Relaxed structures: Au9Ga2Bi

In Au9Ga2Bi, one Ga atom in 6 was replaced by Si, Zn or Cd. All runs used one cell of 36 atoms, in which the atoms and the lattice relaxed.

Au9Ga2Bi (P6/mmm), relaxed in r2SCAN:
{"group": "P6/mmm", "cell": {"a": 8.816, "c": 3.317}, "sites": [["Au", "3f", 0, 0.5, 0], ["Au", "6m", 0.185, 0.3699, 0.5], ["Bi", "1a", 0, 0, 0], ["Ga", "2c", "1/3", "2/3", 0]]}

Au9Ga2Bi (P6/mmm), relaxed in PBEsol:
{"group": "P6/mmm", "cell": {"a": 8.799, "c": 3.225}, "sites": [["Au", "3f", 0, 0.5, 0], ["Au", "6m", 0.1841, 0.3682, 0.5], ["Bi", "1a", 0, 0, 0], ["Ga", "2c", "1/3", "2/3", 0]]}

Au9Ga2Bi (P6/mmm), relaxed in r2SCAN+D3(BJ)-ATM:
{"group": "P6/mmm", "cell": {"a": 8.802, "c": 3.29}, "sites": [["Au", "3f", 0, 0.5, 0], ["Au", "6m", 0.1848, 0.3696, 0.5], ["Bi", "1a", 0, 0, 0], ["Ga", "2c", "1/3", "2/3", 0]]}

Au9Ga2Bi (P6/mmm), relaxed in HSE06:
{"group": "P6/mmm", "cell": {"a": 8.888, "c": 3.257}, "sites": [["Au", "3f", 0, 0.5, 0], ["Au", "6m", 0.1846, 0.3692, 0.5], ["Bi", "1a", 0, 0, 0], ["Ga", "2c", "1/3", "2/3", 0]]}

Si substituting for Ga in Au9Ga2Bi (P6/mmm), 1 in 6, relaxed in r2SCAN:
{"group": "P-6m2", "cell": {"a": 8.816, "c": 9.925}, "sites": [["Au", "3j", 0.1616, 0.3232, 0], ["Au", "3k", 0.0393, 0.5197, 0.5], ["Au", "3k", 0.3005, 0.1503, 0.5], ["Au", "6n", 0.0374, 0.5187, 0.1623], ["Au", "6n", 0.1673, 0.3345, 0.3336], ["Au", "6n", 0.2946, 0.1473, 0.1714], ["Bi", "1e", "2/3", "1/3", 0], ["Bi", "2i", "2/3", "1/3", 0.3323], ["Ga", "1c", "1/3", "2/3", 0], ["Ga", "2g", 0, 0, 0.3384], ["Ga", "2h", "1/3", "2/3", 0.3314], ["Si", "1a", 0, 0, 0]]}

Si substituting for Ga in Au9Ga2Bi (P6/mmm), 1 in 6, relaxed in PBEsol:
{"group": "P-6m2", "cell": {"a": 8.8, "c": 9.635}, "sites": [["Au", "3j", 0.1628, 0.3256, 0], ["Au", "3k", 0.0356, 0.5178, 0.5], ["Au", "3k", 0.3006, 0.1503, 0.5], ["Au", "6n", 0.0348, 0.5174, 0.1641], ["Au", "6n", 0.1671, 0.3342, 0.3334], ["Au", "6n", 0.2962, 0.1481, 0.1691], ["Bi", "1e", "2/3", "1/3", 0], ["Bi", "2i", "2/3", "1/3", 0.333], ["Ga", "1c", "1/3", "2/3", 0], ["Ga", "2g", 0, 0, 0.3365], ["Ga", "2h", "1/3", "2/3", 0.333], ["Si", "1a", 0, 0, 0]]}

Si substituting for Ga in Au9Ga2Bi (P6/mmm), 1 in 6, relaxed in r2SCAN+D3(BJ)-ATM:
{"group": "P-6m2", "cell": {"a": 8.803, "c": 9.84}, "sites": [["Au", "3j", 0.1619, 0.3238, 0], ["Au", "3k", 0.0387, 0.5194, 0.5], ["Au", "3k", 0.3005, 0.1502, 0.5], ["Au", "6n", 0.0369, 0.5185, 0.1627], ["Au", "6n", 0.1672, 0.3345, 0.3335], ["Au", "6n", 0.2948, 0.1474, 0.1709], ["Bi", "1e", "2/3", "1/3", 0], ["Bi", "2i", "2/3", "1/3", 0.3324], ["Ga", "1c", "1/3", "2/3", 0], ["Ga", "2g", 0, 0, 0.3381], ["Ga", "2h", "1/3", "2/3", 0.3316], ["Si", "1a", 0, 0, 0]]}

Si substituting for Ga in Au9Ga2Bi (P6/mmm), 1 in 6, relaxed in HSE06:
{"group": "P-6m2", "cell": {"a": 8.888, "c": 9.731}, "sites": [["Au", "3j", 0.1621, 0.3242, 0], ["Au", "3k", 0.0371, 0.5185, 0.5], ["Au", "3k", 0.2997, 0.1499, 0.5], ["Au", "6n", 0.0362, 0.5181, 0.1634], ["Au", "6n", 0.1672, 0.3344, 0.3336], ["Au", "6n", 0.2952, 0.1476, 0.1699], ["Bi", "1e", "2/3", "1/3", 0], ["Bi", "2i", "2/3", "1/3", 0.3328], ["Ga", "1c", "1/3", "2/3", 0], ["Ga", "2g", 0, 0, 0.3362], ["Ga", "2h", "1/3", "2/3", 0.3324], ["Si", "1a", 0, 0, 0]]}

Zn substituting for Ga in Au9Ga2Bi (P6/mmm), 1 in 6, relaxed in r2SCAN:
{"group": "P-6m2", "cell": {"a": 8.812, "c": 9.936}, "sites": [["Au", "3j", 0.168, 0.3359, 0], ["Au", "3k", 0.0336, 0.5168, 0.5], ["Au", "3k", 0.2931, 0.1466, 0.5], ["Au", "6n", 0.0367, 0.5184, 0.1688], ["Au", "6n", 0.1665, 0.3329, 0.3339], ["Au", "6n", 0.2944, 0.1472, 0.1616], ["Bi", "1e", "2/3", "1/3", 0], ["Bi", "2i", "2/3", "1/3", 0.3324], ["Ga", "1c", "1/3", "2/3", 0], ["Ga", "2g", 0, 0, 0.3251], ["Ga", "2h", "1/3", "2/3", 0.3338], ["Zn", "1a", 0, 0, 0]]}

Zn substituting for Ga in Au9Ga2Bi (P6/mmm), 1 in 6, relaxed in PBEsol:
{"group": "P-6m2", "cell": {"a": 8.792, "c": 9.672}, "sites": [["Au", "3j", 0.1676, 0.3352, 0], ["Au", "3k", 0.0325, 0.5162, 0.5], ["Au", "3k", 0.2951, 0.1476, 0.5], ["Au", "6n", 0.0354, 0.5177, 0.1681], ["Au", "6n", 0.1666, 0.3331, 0.3337], ["Au", "6n", 0.2964, 0.1482, 0.1628], ["Bi", "1e", "2/3", "1/3", 0], ["Bi", "2i", "2/3", "1/3", 0.3325], ["Ga", "1c", "1/3", "2/3", 0], ["Ga", "2g", 0, 0, 0.3265], ["Ga", "2h", "1/3", "2/3", 0.3339], ["Zn", "1a", 0, 0, 0]]}

Zn substituting for Ga in Au9Ga2Bi (P6/mmm), 1 in 6, relaxed in r2SCAN+D3(BJ)-ATM:
{"group": "P-6m2", "cell": {"a": 8.798, "c": 9.857}, "sites": [["Au", "3j", 0.1679, 0.3357, 0], ["Au", "3k", 0.0334, 0.5167, 0.5], ["Au", "3k", 0.2935, 0.1467, 0.5], ["Au", "6n", 0.0364, 0.5182, 0.1685], ["Au", "6n", 0.1665, 0.333, 0.3339], ["Au", "6n", 0.2947, 0.1474, 0.162], ["Bi", "1e", "2/3", "1/3", 0], ["Bi", "2i", "2/3", "1/3", 0.3324], ["Ga", "1c", "1/3", "2/3", 0], ["Ga", "2g", 0, 0, 0.3254], ["Ga", "2h", "1/3", "2/3", 0.3338], ["Zn", "1a", 0, 0, 0]]}

Zn substituting for Ga in Au9Ga2Bi (P6/mmm), 1 in 6, relaxed in HSE06 (doubtful: it relaxed to a cell whose proportions differ from the given one's by over 8%):
{"group": "P-6m2", "cell": {"a": 9.071, "c": 9.27}, "sites": [["Au", "3j", 0.1678, 0.3356, 0], ["Au", "3k", 0.0315, 0.5158, 0.5], ["Au", "3k", 0.298, 0.149, 0.5], ["Au", "6n", 0.0329, 0.5164, 0.1674], ["Au", "6n", 0.1666, 0.3333, 0.3334], ["Au", "6n", 0.2976, 0.1488, 0.1643], ["Bi", "1e", "2/3", "1/3", 0], ["Bi", "2i", "2/3", "1/3", 0.3332], ["Ga", "1c", "1/3", "2/3", 0], ["Ga", "2g", 0, 0, 0.3294], ["Ga", "2h", "1/3", "2/3", 0.3339], ["Zn", "1a", 0, 0, 0]]}

Cd substituting for Ga in Au9Ga2Bi (P6/mmm), 1 in 6, relaxed in r2SCAN:
{"group": "P-6m2", "cell": {"a": 8.895, "c": 9.831}, "sites": [["Au", "3j", 0.173, 0.346, 0], ["Au", "3k", 0.0314, 0.5157, 0.5], ["Au", "3k", 0.2922, 0.1461, 0.5], ["Au", "6n", 0.0395, 0.5198, 0.173], ["Au", "6n", 0.1658, 0.3315, 0.3337], ["Au", "6n", 0.3064, 0.1532, 0.1656], ["Bi", "1e", "2/3", "1/3", 0], ["Bi", "2i", "2/3", "1/3", 0.3331], ["Cd", "1a", 0, 0, 0], ["Ga", "1c", "1/3", "2/3", 0], ["Ga", "2g", 0, 0, 0.3258], ["Ga", "2h", "1/3", "2/3", 0.3381]]}

Cd substituting for Ga in Au9Ga2Bi (P6/mmm), 1 in 6, relaxed in PBEsol (doubtful: it relaxed to a cell whose proportions differ from the given one's by over 8%):
{"group": "P-6m2", "cell": {"a": 9.03, "c": 9.169}, "sites": [["Au", "3j", 0.1722, 0.3443, 0], ["Au", "3k", 0.0309, 0.5154, 0.5], ["Au", "3k", 0.2998, 0.1499, 0.5], ["Au", "6n", 0.0334, 0.5167, 0.17], ["Au", "6n", 0.1659, 0.3317, 0.3329], ["Au", "6n", 0.308, 0.154, 0.1674], ["Bi", "1e", "2/3", "1/3", 0], ["Bi", "2i", "2/3", "1/3", 0.3335], ["Cd", "1a", 0, 0, 0], ["Ga", "1c", "1/3", "2/3", 0], ["Ga", "2g", 0, 0, 0.3321], ["Ga", "2h", "1/3", "2/3", 0.3361]]}

Cd substituting for Ga in Au9Ga2Bi (P6/mmm), 1 in 6, relaxed in r2SCAN+D3(BJ)-ATM:
{"group": "P-6m2", "cell": {"a": 8.884, "c": 9.749}, "sites": [["Au", "3j", 0.1727, 0.3454, 0], ["Au", "3k", 0.0327, 0.5164, 0.5], ["Au", "3k", 0.2932, 0.1466, 0.5], ["Au", "6n", 0.0398, 0.5199, 0.1722], ["Au", "6n", 0.1656, 0.3313, 0.3334], ["Au", "6n", 0.3062, 0.1531, 0.1668], ["Bi", "1e", "2/3", "1/3", 0], ["Bi", "2i", "2/3", "1/3", 0.333], ["Cd", "1a", 0, 0, 0], ["Ga", "1c", "1/3", "2/3", 0], ["Ga", "2g", 0, 0, 0.3263], ["Ga", "2h", "1/3", "2/3", 0.3377]]}

Cd substituting for Ga in Au9Ga2Bi (P6/mmm), 1 in 6, relaxed in HSE06 (doubtful: it relaxed to a cell whose proportions differ from the given one's by over 8%):
{"group": "P-6m2", "cell": {"a": 9.149, "c": 9.202}, "sites": [["Au", "3j", 0.1722, 0.3443, 0], ["Au", "3k", 0.0334, 0.5167, 0.5], ["Au", "3k", 0.2979, 0.1489, 0.5], ["Au", "6n", 0.0364, 0.5182, 0.1703], ["Au", "6n", 0.1654, 0.3309, 0.3319], ["Au", "6n", 0.3077, 0.1539, 0.168], ["Bi", "1e", "2/3", "1/3", 0], ["Bi", "2i", "2/3", "1/3", 0.3336], ["Cd", "1a", 0, 0, 0], ["Ga", "1c", "1/3", "2/3", 0], ["Ga", "2g", 0, 0, 0.3335], ["Ga", "2h", "1/3", "2/3", 0.3364]]}
